Relaxed structures: ScTi3N4

Biaxial strain was applied to ScTi3N4 in the (001) plane. Positive strain is tensile. The atoms and the rest of the lattice relaxed, so that the only stress is the imposed one.

ScTi3N4 (Pm-3m), -2% biaxial strain in the (001) plane, relaxed in PBE (Quantum ESPRESSO):
{"group": "P4/mmm", "cell": {"a": 4.221, "c": 4.345}, "sites": [["N", "1a", 0, 0, 0], ["N", "1c", 0.5, 0.5, 0], ["N", "2e", 0, 0.5, 0.5], ["Sc", "1d", 0.5, 0.5, 0.5], ["Ti", "1b", 0, 0, 0.5], ["Ti", "2f", 0, 0.5, 0]]}

ScTi3N4 (Pm-3m), -1% biaxial strain in the (001) plane, relaxed in PBE (Quantum ESPRESSO):
{"group": "P4/mmm", "cell": {"a": 4.264, "c": 4.325}, "sites": [["N", "1a", 0, 0, 0], ["N", "1c", 0.5, 0.5, 0], ["N", "2e", 0, 0.5, 0.5], ["Sc", "1d", 0.5, 0.5, 0.5], ["Ti", "1b", 0, 0, 0.5], ["Ti", "2f", 0, 0.5, 0]]}

ScTi3N4 (Pm-3m), +1% biaxial strain in the (001) plane, relaxed in PBE (Quantum ESPRESSO):
{"group": "P4/mmm", "cell": {"a": 4.35, "c": 4.29}, "sites": [["N", "1a", 0, 0, 0], ["N", "1c", 0.5, 0.5, 0], ["N", "2e", 0, 0.5, 0.5], ["Sc", "1d", 0.5, 0.5, 0.5], ["Ti", "1b", 0, 0, 0.5], ["Ti", "2f", 0, 0.5, 0]]}

ScTi3N4 (Pm-3m), +2% biaxial strain in the (001) plane, relaxed in PBE (Quantum ESPRESSO):
{"group": "P4/mmm", "cell": {"a": 4.393, "c": 4.273}, "sites": [["N", "1a", 0, 0, 0], ["N", "1c", 0.5, 0.5, 0], ["N", "2e", 0, 0.5, 0.5], ["Sc", "1d", 0.5, 0.5, 0.5], ["Ti", "1b", 0, 0, 0.5], ["Ti", "2f", 0, 0.5, 0]]}

ScTi3N4 (Pm-3m), +2% biaxial strain in the (001) plane, other dimensions held, relaxed in PBE (Quantum ESPRESSO):
{"group": "P4/mmm", "cell": {"a": 4.393, "c": 4.307}, "sites": [["N", "1a", 0, 0, 0], ["N", "1c", 0.5, 0.5, 0], ["N", "2e", 0, 0.5, 0.5], ["Sc", "1d", 0.5, 0.5, 0.5], ["Ti", "1b", 0, 0, 0.5], ["Ti", "2f", 0, 0.5, 0]]}
